Relaxed structures: Pb3SnSe4

In Pb3SnSe4, every Sn atom was replaced by Mg, Ge or Cd. Each began in the structure of Pb3SnSe4, and the atoms and the lattice relaxed within its symmetry.

Pb3SnSe4 (I4/mmm), relaxed in r2SCAN (VASP):
{"group": "I4/mmm", "cell": {"a": 6.143, "c": 12.281}, "sites": [["Pb", "2b", 0, 0, 0.5], ["Pb", "4d", 0, 0.5, 0.25], ["Se", "4c", 0, 0.5, 0], ["Se", "4e", 0, 0, 0.2462], ["Sn", "2a", 0, 0, 0]]}

Pb3SnSe4 (I4/mmm), relaxed in PBEsol (VASP):
{"group": "I4/mmm", "cell": {"a": 6.067, "c": 12.131}, "sites": [["Pb", "2b", 0, 0, 0.5], ["Pb", "4d", 0, 0.5, 0.25], ["Se", "4c", 0, 0.5, 0], ["Se", "4e", 0, 0, 0.246], ["Sn", "2a", 0, 0, 0]]}

Pb3SnSe4 (I4/mmm), relaxed in LDA (GPAW):
{"group": "I4/mmm", "cell": {"a": 5.997, "c": 11.991}, "sites": [["Pb", "2b", 0, 0, 0.5], ["Pb", "4d", 0, 0.5, 0.25], ["Se", "4c", 0, 0.5, 0], ["Se", "4e", 0, 0, 0.2461], ["Sn", "2a", 0, 0, 0]]}

Pb3SnSe4 (I4/mmm), relaxed in LAK (VASP):
{"group": "I4/mmm", "cell": {"a": 6.276, "c": 12.547}, "sites": [["Pb", "2b", 0, 0, 0.5], ["Pb", "4d", 0, 0.5, 0.25], ["Se", "4c", 0, 0.5, 0], ["Se", "4e", 0, 0, 0.2469], ["Sn", "2a", 0, 0, 0]]}

Pb3SnSe4 (I4/mmm), relaxed in TM (VASP):
{"group": "I4/mmm", "cell": {"a": 6.094, "c": 12.185}, "sites": [["Pb", "2b", 0, 0, 0.5], ["Pb", "4d", 0, 0.5, 0.25], ["Se", "4c", 0, 0.5, 0], ["Se", "4e", 0, 0, 0.2457], ["Sn", "2a", 0, 0, 0]]}

Pb3MgSe4 (I4/mmm), unstable to distortion according to a learned potential, relaxed in PBEsol (VASP):
{"group": "I4/mmm", "cell": {"a": 6.002, "c": 11.853}, "sites": [["Mg", "2a", 0, 0, 0], ["Pb", "2b", 0, 0, 0.5], ["Pb", "4d", 0, 0.5, 0.25], ["Se", "4c", 0, 0.5, 0], ["Se", "4e", 0, 0, 0.2293]]}

Pb3MgSe4 (I4/mmm), unstable to distortion according to a learned potential, relaxed in LAK (VASP):
{"group": "I4/mmm", "cell": {"a": 6.181, "c": 12.167}, "sites": [["Mg", "2a", 0, 0, 0], ["Pb", "2b", 0, 0, 0.5], ["Pb", "4d", 0, 0.5, 0.25], ["Se", "4c", 0, 0.5, 0], ["Se", "4e", 0, 0, 0.2233]]}

Pb3GeSe4 (I4/mmm), unstable to distortion according to a learned potential, relaxed in r2SCAN (VASP):
{"group": "I4/mmm", "cell": {"a": 6.066, "c": 12.106}, "sites": [["Ge", "2a", 0, 0, 0], ["Pb", "2b", 0, 0, 0.5], ["Pb", "4d", 0, 0.5, 0.25], ["Se", "4c", 0, 0.5, 0], ["Se", "4e", 0, 0, 0.2361]]}

Pb3GeSe4 (I4/mmm), unstable to distortion according to a learned potential, relaxed in PBEsol (VASP):
{"group": "I4/mmm", "cell": {"a": 5.991, "c": 11.962}, "sites": [["Ge", "2a", 0, 0, 0], ["Pb", "2b", 0, 0, 0.5], ["Pb", "4d", 0, 0.5, 0.25], ["Se", "4c", 0, 0.5, 0], ["Se", "4e", 0, 0, 0.236]]}

Pb3GeSe4 (I4/mmm), unstable to distortion according to a learned potential, relaxed in LAK (VASP):
{"group": "I4/mmm", "cell": {"a": 6.202, "c": 12.363}, "sites": [["Ge", "2a", 0, 0, 0], ["Pb", "2b", 0, 0, 0.5], ["Pb", "4d", 0, 0.5, 0.25], ["Se", "4c", 0, 0.5, 0], ["Se", "4e", 0, 0, 0.2369]]}

Pb3CdSe4 (I4/mmm), unstable to distortion according to a learned potential, relaxed in r2SCAN (VASP):
{"group": "I4/mmm", "cell": {"a": 6.102, "c": 12.016}, "sites": [["Cd", "2a", 0, 0, 0], ["Pb", "2b", 0, 0, 0.5], ["Pb", "4d", 0, 0.5, 0.25], ["Se", "4c", 0, 0.5, 0], ["Se", "4e", 0, 0, 0.2331]]}

Pb3CdSe4 (I4/mmm), unstable to distortion according to a learned potential, relaxed in PBEsol (VASP):
{"group": "I4/mmm", "cell": {"a": 6.028, "c": 11.88}, "sites": [["Cd", "2a", 0, 0, 0], ["Pb", "2b", 0, 0, 0.5], ["Pb", "4d", 0, 0.5, 0.25], ["Se", "4c", 0, 0.5, 0], ["Se", "4e", 0, 0, 0.234]]}

Pb3CdSe4 (I4/mmm), unstable to distortion according to a learned potential, relaxed in LDA (GPAW):
{"group": "I4/mmm", "cell": {"a": 5.954, "c": 11.732}, "sites": [["Cd", "2a", 0, 0, 0], ["Pb", "2b", 0, 0, 0.5], ["Pb", "4d", 0, 0.5, 0.25], ["Se", "4c", 0, 0.5, 0], ["Se", "4e", 0, 0, 0.2335]]}

Pb3CdSe4 (I4/mmm), unstable to distortion according to a learned potential, relaxed in LAK (VASP):
{"group": "I4/mmm", "cell": {"a": 6.23, "c": 12.249}, "sites": [["Cd", "2a", 0, 0, 0], ["Pb", "2b", 0, 0, 0.5], ["Pb", "4d", 0, 0.5, 0.25], ["Se", "4c", 0, 0.5, 0], ["Se", "4e", 0, 0, 0.2324]]}

Pb3CdSe4 (I4/mmm), unstable to distortion according to a learned potential, relaxed in TM (VASP):
{"group": "I4/mmm", "cell": {"a": 6.056, "c": 11.937}, "sites": [["Cd", "2a", 0, 0, 0], ["Pb", "2b", 0, 0, 0.5], ["Pb", "4d", 0, 0.5, 0.25], ["Se", "4c", 0, 0.5, 0], ["Se", "4e", 0, 0, 0.2331]]}

Pb3GeSe4 (I4/mmm), held on the lattice of Pb3SnSe4, relaxed in r2SCAN (VASP):
{"group": "I4/mmm", "cell": {"a": 6.142, "c": 12.282}, "sites": [["Ge", "2a", 0, 0, 0], ["Pb", "2b", 0, 0, 0.5], ["Pb", "4d", 0, 0.5, 0.25], ["Se", "4c", 0, 0.5, 0], ["Se", "4e", 0, 0, 0.2359]]}

Pb3GeSe4 (I4/mmm), held on the lattice of Pb3SnSe4, relaxed in PBEsol (VASP):
{"group": "I4/mmm", "cell": {"a": 6.067, "c": 12.131}, "sites": [["Ge", "2a", 0, 0, 0], ["Pb", "2b", 0, 0, 0.5], ["Pb", "4d", 0, 0.5, 0.25], ["Se", "4c", 0, 0.5, 0], ["Se", "4e", 0, 0, 0.2357]]}

Pb3GeSe4 (I4/mmm), held on the lattice of Pb3SnSe4, relaxed in LAK (VASP):
{"group": "I4/mmm", "cell": {"a": 6.276, "c": 12.547}, "sites": [["Ge", "2a", 0, 0, 0], ["Pb", "2b", 0, 0, 0.5], ["Pb", "4d", 0, 0.5, 0.25], ["Se", "4c", 0, 0.5, 0], ["Se", "4e", 0, 0, 0.2368]]}
